Relaxed structures: CdSnO3

In CdSnO3, a fraction x of the Cd atoms was replaced by Mg. Every composition used one cell of 10 atoms with 2 of these sites, and the atoms and the lattice relaxed.

CdSnO3 (P21/m), relaxed in AM05 (Quantum ESPRESSO):
{"group": "P2_1/m", "cell": {"a": 5.842, "b": 3.264, "c": 8.379, "beta": 108.21}, "sites": [["Cd", "2e", 0.0551, 0.75, 0.3375], ["O", "2e", 0.1788, 0.75, 0.625], ["O", "2e", 0.3123, 0.25, 0.9193], ["O", "2e", 0.3513, 0.75, 0.242], ["Sn", "2e", 0.4796, 0.75, 0.8263]]}

CdSnO3 (P21/m), relaxed in HSEsol (VASP):
{"group": "P2_1/m", "cell": {"a": 5.789, "b": 3.235, "c": 8.286, "beta": 108.62}, "sites": [["Cd", "2e", 0.0515, 0.75, 0.3369], ["O", "2e", 0.1837, 0.75, 0.6247], ["O", "2e", 0.3151, 0.25, 0.9182], ["O", "2e", 0.3462, 0.75, 0.2383], ["Sn", "2e", 0.4837, 0.75, 0.8265]]}

CdSnO3 (P21/m), relaxed in HSE06 (VASP):
{"group": "P2_1/m", "cell": {"a": 5.839, "b": 3.262, "c": 8.346, "beta": 108.39}, "sites": [["Cd", "2e", 0.0543, 0.75, 0.3374], ["O", "2e", 0.1816, 0.75, 0.6265], ["O", "2e", 0.3156, 0.25, 0.92], ["O", "2e", 0.3512, 0.75, 0.2404], ["Sn", "2e", 0.4809, 0.75, 0.8266]]}

CdSnO3 (P21/m), relaxed in LDA (CP2K):
{"group": "P2_1/m", "cell": {"a": 5.805, "b": 3.223, "c": 8.263, "beta": 109.09}, "sites": [["Cd", "2e", 0.0554, 0.75, 0.3365], ["O", "2e", 0.1801, 0.75, 0.6237], ["O", "2e", 0.3134, 0.25, 0.9176], ["O", "2e", 0.3502, 0.75, 0.2407], ["Sn", "2e", 0.4825, 0.75, 0.8252]]}

MgCdSn2O6 (Pm), relaxed in PBEsol (our DFT code):
{"group": "Pm", "cell": {"a": 5.587, "b": 3.249, "c": 8.197, "beta": 108.33}, "sites": [["Cd", "1a", 0.9521, 0, 0.6533], ["Mg", "1b", 0.035, 0.5, 0.3422], ["O", "1a", 0.3012, 0, 0.9158], ["O", "1a", 0.6679, 0, 0.7676], ["O", "1a", 0.8419, 0, 0.3664], ["O", "1b", 0.1936, 0.5, 0.6083], ["O", "1b", 0.3276, 0.5, 0.2514], ["O", "1b", 0.6881, 0.5, 0.0891], ["Sn", "1a", 0.5052, 0, 0.1783], ["Sn", "1b", 0.4873, 0.5, 0.8276]]}

MgCdSn2O6 (Pm), relaxed in AM05 (Quantum ESPRESSO):
{"group": "Pm", "cell": {"a": 5.611, "b": 3.256, "c": 8.226, "beta": 108.08}, "sites": [["Cd", "1a", 0.9502, 0, 0.6533], ["Mg", "1b", 0.0378, 0.5, 0.3433], ["O", "1a", 0.301, 0, 0.9169], ["O", "1a", 0.6638, 0, 0.7661], ["O", "1a", 0.844, 0, 0.3651], ["O", "1b", 0.1923, 0.5, 0.6091], ["O", "1b", 0.3309, 0.5, 0.2526], ["O", "1b", 0.6874, 0.5, 0.0876], ["Sn", "1a", 0.5078, 0, 0.1783], ["Sn", "1b", 0.4846, 0.5, 0.8277]]}

MgCdSn2O6 (Pm), relaxed in HSEsol (VASP):
{"group": "Pm", "cell": {"a": 5.544, "b": 3.224, "c": 8.131, "beta": 108.42}, "sites": [["Cd", "1a", 0.9525, 0, 0.6532], ["Mg", "1b", 0.0352, 0.5, 0.3424], ["O", "1a", 0.3033, 0, 0.9163], ["O", "1a", 0.6678, 0, 0.7692], ["O", "1a", 0.8402, 0, 0.3655], ["O", "1b", 0.1962, 0.5, 0.6087], ["O", "1b", 0.3274, 0.5, 0.2502], ["O", "1b", 0.685, 0.5, 0.0886], ["Sn", "1a", 0.5043, 0, 0.178], ["Sn", "1b", 0.4882, 0.5, 0.828]]}

MgCdSn2O6 (Pm), relaxed in HSE06 (VASP):
{"group": "Pm", "cell": {"a": 5.584, "b": 3.247, "c": 8.188, "beta": 108.14}, "sites": [["Cd", "1a", 0.9499, 0, 0.6527], ["Mg", "1b", 0.0392, 0.5, 0.3441], ["O", "1a", 0.3026, 0, 0.9177], ["O", "1a", 0.6627, 0, 0.7669], ["O", "1a", 0.8434, 0, 0.3637], ["O", "1b", 0.1941, 0.5, 0.6098], ["O", "1b", 0.3317, 0.5, 0.2524], ["O", "1b", 0.6839, 0.5, 0.0867], ["Sn", "1a", 0.5073, 0, 0.1781], ["Sn", "1b", 0.4851, 0.5, 0.8279]]}

MgCdSn2O6 (Pm), relaxed in LDA (CP2K):
{"group": "Pm", "cell": {"a": 5.564, "b": 3.22, "c": 8.136, "beta": 109.1}, "sites": [["Cd", "1a", 0.9486, 0, 0.6532], ["Mg", "1b", 0.0348, 0.5, 0.3388], ["O", "1a", 0.3033, 0, 0.9153], ["O", "1a", 0.6691, 0, 0.7712], ["O", "1a", 0.8399, 0, 0.3666], ["O", "1b", 0.1947, 0.5, 0.6089], ["O", "1b", 0.3287, 0.5, 0.2499], ["O", "1b", 0.6876, 0.5, 0.09], ["Sn", "1a", 0.5037, 0, 0.1785], ["Sn", "1b", 0.4897, 0.5, 0.8276]]}

MgSnO3 (P21/m), relaxed in r2SCAN (our DFT code):
{"group": "P2_1/m", "cell": {"a": 5.403, "b": 3.241, "c": 7.823, "beta": 107.56}, "sites": [["Mg", "2e", 0.0117, 0.75, 0.3425], ["O", "2e", 0.175, 0.75, 0.6148], ["O", "2e", 0.3047, 0.25, 0.9083], ["O", "2e", 0.3096, 0.75, 0.2489], ["Sn", "2e", 0.4944, 0.25, 0.1809]]}

MgSnO3 (P21/m), relaxed in PBEsol (our DFT code):
{"group": "P2_1/m", "cell": {"a": 5.426, "b": 3.245, "c": 7.85, "beta": 107.66}, "sites": [["Mg", "2e", 0.0129, 0.75, 0.3422], ["O", "2e", 0.1734, 0.75, 0.6147], ["O", "2e", 0.3036, 0.25, 0.908], ["O", "2e", 0.3106, 0.75, 0.2492], ["Sn", "2e", 0.4954, 0.25, 0.1808]]}
